Relaxed structures: Cd2Sn2AsSb3

Biaxial strain was applied to Cd2Sn2AsSb3 in the (100) plane. Positive strain is tensile. Indices refer to the conventional cell of the ordered crystal (C2). On the tetragonal axes of the simpler crystal in which As and Sb aren't told apart, (100) is of the type {001}. The atoms and the rest of the lattice relaxed, so that the only stress is the imposed one.

Cd2Sn2AsSb3 (C2), relaxed in PBEsol (VASP):
{"group": "C2", "cell": {"a": 14.13, "b": 6.438, "c": 6.405, "beta": 116.37}, "sites": [["As", "2b", 0, 0.7606, 0.5], ["Cd", "4c", 0.1189, 0.9991, 0.8565], ["Sb", "2a", 0, 0.2628, 0], ["Sb", "4c", 0.2495, 0.264, 0.7565], ["Sn", "4c", 0.1219, 0.5232, 0.3821]]}

Cd2Sn2AsSb3 (C2), relaxed in SG4 (VASP):
{"group": "C2", "cell": {"a": 14.09, "b": 6.438, "c": 6.395, "beta": 116.34}, "sites": [["As", "2b", 0, 0.7595, 0.5], ["Cd", "4c", 0.1184, 0.9987, 0.8556], ["Sb", "2a", 0, 0.2637, 0], ["Sb", "4c", 0.2494, 0.2644, 0.7566], ["Sn", "4c", 0.1221, 0.5233, 0.3821]]}

Cd2Sn2AsSb3 (C2), -0.75% biaxial strain in the (100) plane, relaxed in r2SCAN (VASP):
{"group": "C2", "cell": {"a": 14.276, "b": 6.437, "c": 6.405, "beta": 116.02}, "sites": [["As", "2b", 0, 0.7581, 0.5], ["Cd", "4c", 0.119, 0.9988, 0.8561], ["Sb", "2a", 0, 0.2648, 0], ["Sb", "4c", 0.2495, 0.2644, 0.7543], ["Sn", "4c", 0.1218, 0.5233, 0.382]]}

Cd2Sn2AsSb3 (C2), -0.75% biaxial strain in the (100) plane, relaxed in PBEsol (VASP):
{"group": "C2", "cell": {"a": 14.208, "b": 6.39, "c": 6.357, "beta": 115.92}, "sites": [["As", "2b", 0, 0.7608, 0.5], ["Cd", "4c", 0.1188, 0.9988, 0.856], ["Sb", "2a", 0, 0.2623, 0], ["Sb", "4c", 0.2494, 0.2646, 0.7572], ["Sn", "4c", 0.122, 0.5231, 0.3818]]}

Cd2Sn2AsSb3 (C2), -0.75% biaxial strain in the (100) plane, relaxed in SG4 (VASP):
{"group": "C2", "cell": {"a": 14.17, "b": 6.389, "c": 6.348, "beta": 115.87}, "sites": [["As", "2b", 0, 0.7596, 0.5], ["Cd", "4c", 0.1184, 0.9984, 0.855], ["Sb", "2a", 0, 0.2631, 0], ["Sb", "4c", 0.2494, 0.2651, 0.7573], ["Sn", "4c", 0.1222, 0.5232, 0.3818]]}

Cd2Sn2AsSb3 (C2), -1.5% biaxial strain in the (100) plane, relaxed in r2SCAN (VASP):
{"group": "C2", "cell": {"a": 14.369, "b": 6.389, "c": 6.357, "beta": 115.71}, "sites": [["As", "2b", 0, 0.7583, 0.5], ["Cd", "4c", 0.119, 0.9991, 0.8559], ["Sb", "2a", 0, 0.2641, 0], ["Sb", "4c", 0.2496, 0.2643, 0.755], ["Sn", "4c", 0.1218, 0.5234, 0.3821]]}

Cd2Sn2AsSb3 (C2), -1.5% biaxial strain in the (100) plane, relaxed in PBEsol (VASP):
{"group": "C2", "cell": {"a": 14.301, "b": 6.342, "c": 6.309, "beta": 115.6}, "sites": [["As", "2b", 0, 0.7608, 0.5], ["Cd", "4c", 0.1189, 0.9992, 0.8554], ["Sb", "2a", 0, 0.2613, 0], ["Sb", "4c", 0.2496, 0.2646, 0.7579], ["Sn", "4c", 0.122, 0.5232, 0.3818]]}

Cd2Sn2AsSb3 (C2), -1.5% biaxial strain in the (100) plane, relaxed in SG4 (VASP):
{"group": "C2", "cell": {"a": 14.264, "b": 6.34, "c": 6.3, "beta": 115.54}, "sites": [["As", "2b", 0, 0.7597, 0.5], ["Cd", "4c", 0.1184, 0.9986, 0.8545], ["Sb", "2a", 0, 0.2623, 0], ["Sb", "4c", 0.2495, 0.2651, 0.758], ["Sn", "4c", 0.1222, 0.5233, 0.3817]]}

Cd2Sn2AsSb3 (C2), -2.25% biaxial strain in the (100) plane, relaxed in r2SCAN (VASP):
{"group": "C2", "cell": {"a": 14.447, "b": 6.34, "c": 6.308, "beta": 115.37}, "sites": [["As", "2b", 0, 0.7587, 0.5], ["Cd", "4c", 0.1189, 0.9991, 0.8558], ["Sb", "2a", 0, 0.2636, 0], ["Sb", "4c", 0.2496, 0.2642, 0.7557], ["Sn", "4c", 0.1219, 0.5236, 0.3822]]}

Cd2Sn2AsSb3 (C2), -2.25% biaxial strain in the (100) plane, relaxed in PBEsol (VASP):
{"group": "C2", "cell": {"a": 14.381, "b": 6.294, "c": 6.261, "beta": 115.25}, "sites": [["As", "2b", 0, 0.7611, 0.5], ["Cd", "4c", 0.1188, 0.9991, 0.8554], ["Sb", "2a", 0, 0.2609, 0], ["Sb", "4c", 0.2496, 0.2645, 0.7586], ["Sn", "4c", 0.122, 0.5234, 0.3818]]}

Cd2Sn2AsSb3 (C2), -2.25% biaxial strain in the (100) plane, relaxed in SG4 (VASP):
{"group": "C2", "cell": {"a": 14.348, "b": 6.292, "c": 6.252, "beta": 115.19}, "sites": [["As", "2b", 0, 0.7598, 0.5], ["Cd", "4c", 0.1183, 0.9986, 0.8543], ["Sb", "2a", 0, 0.2617, 0], ["Sb", "4c", 0.2495, 0.2652, 0.7588], ["Sn", "4c", 0.1223, 0.5234, 0.3818]]}

Cd2Sn2AsSb3 (C2), -2.25% biaxial strain in the (100) plane, other dimensions held, relaxed in r2SCAN (VASP):
{"group": "C2", "cell": {"a": 14.142, "b": 6.34, "c": 6.308, "beta": 115.95}, "sites": [["As", "2b", 0, 0.7585, 0.5], ["Cd", "4c", 0.1186, 0.999, 0.8558], ["Sb", "2a", 0, 0.264, 0], ["Sb", "4c", 0.2496, 0.2641, 0.7557], ["Sn", "4c", 0.122, 0.5236, 0.3823]]}

Cd2Sn2AsSb3 (C2), -2.25% biaxial strain in the (100) plane, other dimensions held, relaxed in PBEsol (VASP):
{"group": "C2", "cell": {"a": 14.067, "b": 6.294, "c": 6.261, "beta": 115.85}, "sites": [["As", "2b", 0, 0.7603, 0.5], ["Cd", "4c", 0.1184, 0.999, 0.8545], ["Sb", "2a", 0, 0.2609, 0], ["Sb", "4c", 0.2495, 0.2651, 0.7589], ["Sn", "4c", 0.1223, 0.5232, 0.3815]]}

Cd2Sn2AsSb3 (C2), -2.25% biaxial strain in the (100) plane, other dimensions held, relaxed in SG4 (VASP):
{"group": "C2", "cell": {"a": 14.03, "b": 6.292, "c": 6.252, "beta": 115.82}, "sites": [["As", "2b", 0, 0.7587, 0.5], ["Cd", "4c", 0.1179, 0.9986, 0.853], ["Sb", "2a", 0, 0.2615, 0], ["Sb", "4c", 0.2495, 0.2659, 0.7592], ["Sn", "4c", 0.1225, 0.5233, 0.3813]]}
